Hexagonal Cd3Y3Au2Ag from first principles

This crystal was modelled from Mg3Y3Au2Ag (P-62m) by replacing Mg by Cd.

Method
Structure relaxed by r2SCAN in our DFT code. Relaxed separately: the hybrid HSE06 (our DFT code), PBEsol (our DFT code) and the hybrid HSEsol+SOC (our DFT code).

Computing times, on virtual CPUs of a shared AMD EPYC server
Method | k-points | One run
r2SCAN (our DFT code) | 5×5×8 | 90 s on 1 CPU
PBEsol (our DFT code) | 5×5×8 | 56 s on 1 CPU
SCAN (VASP) | 5×5×8 | not given
rMS-RPBEl (VASP) | 5×5×8 | not given
HSE06 (our DFT code) | 5×5×8 | 82 s on 8 CPUs
HSEsol+SOC (our DFT code) | 5×5×8 | 8 min on 16 CPUs
One run is the wall time to compute the 9-atom cell from scratch, at fixed geometry with those k-points, plus any analysis of its bands, orbitals and charges, which differs between methods.

HSE06 tends to make a metal's bands too wide and its moments too large, so a GGA is often nearer to measurement. HSEsol+SOC tends to make a metal's bands too wide and its moments too large, so a GGA is often nearer to measurement. HSEsol is HSE06's screened hybrid on PBEsol in place of PBE. The density of states is a broadened average over interpolated bands, and can be 20% or more from the value at the Fermi level itself.

Structure
data_Cd3Y3Au2Ag
_symmetry_space_group_name_H-M 'P-62m'
_symmetry_Int_Tables_number 189
_cell_length_a 7.717
_cell_length_b 7.717
_cell_length_c 3.949
_cell_angle_alpha 90
_cell_angle_beta 90
_cell_angle_gamma 120
loop_
_atom_site_label
_atom_site_fract_x
_atom_site_fract_y
_atom_site_fract_z
Cd1 0 0.7456 0.5
Y1 0 0.4131 0
Ag1 0 0 0
Au1 0.3333 0.6667 0.5

Stability
At 0 K, PBEsol finds no imaginary vibration at the zone centre.

Properties
Formation energy (eV/atom): r2SCAN gives −0.651, HSE06 gives −0.631, PBEsol gives −0.619
Volume per atom (Å³): r2SCAN gives 22.63, HSE06 gives 22.92, PBEsol gives 21.93, HSEsol+SOC gives 21.97
Bulk modulus (GPa): r2SCAN gives 84, PBEsol gives 87
Density of states within 0.4 eV of E_F (states/eV per atom): r2SCAN gives 0.63, HSE06 gives 0.57, PBEsol gives 0.66, HSEsol+SOC gives 0.52
Shear modulus (GPa): r2SCAN gives 26
Debye temperature from elasticity (K): r2SCAN gives 200

It has no band gap in r2SCAN. It has none in HSE06 or HSEsol+SOC either.